Monoclinic Sr4Sn4O11 from first principles

The starting structure is a calculated one from the Open Quantum Materials Database.

How was it computed?
HSE06: hybrid DFT (our DFT code), gave the structure
r2SCAN: meta-GGA DFT (our DFT code), relaxed for itself
MACE-MPA-0: machine-learned potential, relaxed for itself
r2SCAN+rVV10: meta-GGA DFT (our DFT code), relaxed for itself

Computing times, on virtual CPUs of a shared AMD EPYC server
Method | k-points | One run
HSE06 (our DFT code) | 4×3×4 | 2.1 min on 2 CPUs
r2SCAN (our DFT code) | 4×3×4 | 1.7 min on 1 CPU
r2SCAN+rVV10 (our DFT code) | 4×3×4 | 74 s on 1 CPU
LMBJ (VASP) | 4×3×4 | not given
PBE0 (our DFT code) | 2×2×2 | 69 s on 1 CPU
MACE-MPA-0 | n/a | under 1 s on 1 CPU
One run is the wall time to compute the 19-atom cell from scratch, at fixed geometry with those k-points, plus any analysis of its bands, orbitals and charges, which differs between methods. Semilocal runs correct the energies, forces and stresses of PBE0 (our DFT code) for a coarse k-mesh, and a single run's time leaves them out.

What does the calculation predict?
Method | Formation energy (eV/atom)
HSE06 | −2.154
r2SCAN | −2.365
MACE-MPA-0 | −2.280
r2SCAN+rVV10 | −2.447

What is known of its stability?
At 0 K, PBEsol in our DFT code finds no imaginary vibration at the zone centre, though MACE-MPA-0 finds it unstable against strain.

Where are the atoms?
The crystal is monoclinic, Pm (No. 6), with a = 5.779 Å, b = 7.865 Å, c = 5.815 Å, β = 90.2°. Its sites are O 1a (0.435, 0, 0.939), 1a (0.073, 0, 0.450), 1b (0.585, 1/2, 0.988), 2c (0.790, 0.221, 0.747), 2c (0.723, 0.214, 0.244), 2c (0.292, 0.292, 0.684), 2c (0.230, 0.287, 0.181); Sr 1a (0.003, 0, 0.995), 1a (0.509, 0, 0.491), 1b (0.501, 1/2, 0.430), 1b (0.018, 1/2, 0.936); Sn 2c (0.509, 0.251, 0.962), 2c (0.006, 0.260, 0.463).